Orthorhombic Mg2La3Pt2AuIn from first principles

The starting structure is a calculated one from the Open Quantum Materials Database.

Method
Our DFT code relaxed the cell in r2SCAN, with our DFT code's soft PAW datasets, plane waves to 500 eV, Gaussian smearing of 0.1 eV. That geometry also served for the hybrid HSE06 (our DFT code). A copy was also relaxed with PBEsol (our DFT code) and the machine-learned potential MACE-MPA-0.

Computing times, on virtual CPUs of a shared AMD EPYC server
Method | k-points | One run
r2SCAN (our DFT code) | 7×5×5 | 1.7 min on 1 CPU
r2SCAN (VASP) | 7×5×5 | not given
PBEsol (our DFT code) | 7×5×5 | 63 s on 1 CPU
r2SCAN+SOC (our DFT code) | 7×5×5 | 2.2 min on 2 CPUs
v2-sregTM (VASP) | 7×5×5 | not given
HISS (our DFT code) | 7×5×5 | 92 s on 6 CPUs
HSE06 (our DFT code) | 7×5×5 | 2.9 min on 6 CPUs
MACE-MPA-0 | n/a | under 1 s on 1 CPU
One run is the wall time to compute the 9-atom cell from scratch, at fixed geometry with those k-points, plus any analysis of its bands, orbitals and charges, which differs between methods.

HSE06 tends to make a metal's bands too wide and its moments too large, so a GGA is often nearer to measurement. The density of states is a broadened average over interpolated bands, and can be 20% or more from the value at the Fermi level itself.

Structure
data_Mg2La3Pt2AuIn
_symmetry_space_group_name_H-M 'Amm2'
_symmetry_Int_Tables_number 38
_cell_length_a 4.228
_cell_length_b 13.325
_cell_length_c 7.709
_cell_angle_alpha 90
_cell_angle_beta 90
_cell_angle_gamma 90
loop_
_atom_site_label
_atom_site_fract_x
_atom_site_fract_y
_atom_site_fract_z
Mg1 0.5 0.3793 0.1976
In1 0.5 0 0.3392
La1 0 0 0.004
La2 0 0.2078 0.366
Pt1 0.5 0.1689 0.074
Au1 0 0 0.5939

Properties
Property | Method and value
Formation energy (eV/atom) | r2SCAN gives −0.936, PBEsol gives −0.840, MACE-MPA-0 gives −0.876
Volume per atom (Å³) | r2SCAN gives 24.13, PBEsol gives 23.33, MACE-MPA-0 gives 24.29
Bulk modulus (GPa) | PBEsol gives 80, MACE-MPA-0 gives 68
Density of states at E_F (states/eV per atom) | r2SCAN gives 0.68, HSE06 gives 0.57, PBEsol gives 0.70
Highest phonon at Γ (cm⁻¹) | PBEsol gives 253, MACE-MPA-0 gives 233

It has no band gap in r2SCAN. It has none in HISS or HSE06 either.

Stability
At 0 K, PBEsol finds no imaginary vibration at the zone centre.